Monoclinic Na4ScNbN4 from first principles

Na4ScNbN4 was modelled from Li4YNbN4 (P2/m; itself made from Li2ZrN2 by substitution) by replacing Y by Sc, then replacing Li by Na.

Method
VASP relaxed the cell in PBEsol, with PBE PAW potentials (N, Na_pv, Sc_sv, Nb_sv), a 520 eV cutoff, Gaussian smearing of 0.1 eV. A copy was also relaxed with the machine-learned potential PET-OMat-S.

Computing times, on virtual CPUs of a shared server
Method | k-points | One run
PBEsol (VASP) | 6×9×6 | 5.2 min on 2 CPUs
PET-OMat-S | n/a | under 1 s on 1 CPU
One run is the wall time to compute the 10-atom cell from scratch, at fixed geometry with those k-points, plus any analysis of its bands, orbitals and charges, which differs between methods.

An atom moved by 0.8 Å as the cell relaxed, so its bonds may not be those that it was built with. The cell's proportions changed by 62% as it relaxed. A machine-learned potential finds that this structure, once disturbed, distorts and gains at least 8 meV per atom. The density of states is a broadened average over interpolated bands, and can be 20% or more from the value at the Fermi level itself.

Structure
The crystal is monoclinic (P2/m). Its primitive cell in extended XYZ format, in Å:
10
Lattice="8.8472 0 0.0151 0 3.2222 0 -0.0246 0 5.6057" pbc="T T T"
Na 6.225 1.611 4.679
Na 2.512 0 3.723
Na 6.311 0 1.898
Na 2.597 1.611 0.942
N 1.089 1.611 4.742
N 7.716 0 3.844
N 1.107 0 1.777
N 7.733 1.611 0.879
Sc -0.012 1.611 2.803
Nb 0 0 0

Properties
Property | Method and value
Formation energy (eV/atom) | PBEsol gives −0.644, PET-OMat-S gives −0.564
Volume per atom (Å³) | PBEsol gives 15.98, PET-OMat-S gives 16.45
Density of states within 0.4 eV of E_F (states/eV per atom) | PBEsol gives 0.34

It has no band gap in PBEsol, and the states at the Fermi level are mainly N p. Local-orbital PBEsol in the program SIESTA disagrees on the formation energy, giving −0.810 eV/atom.

Stability
At 0 K, PET-OMat-S finds it unstable against strain.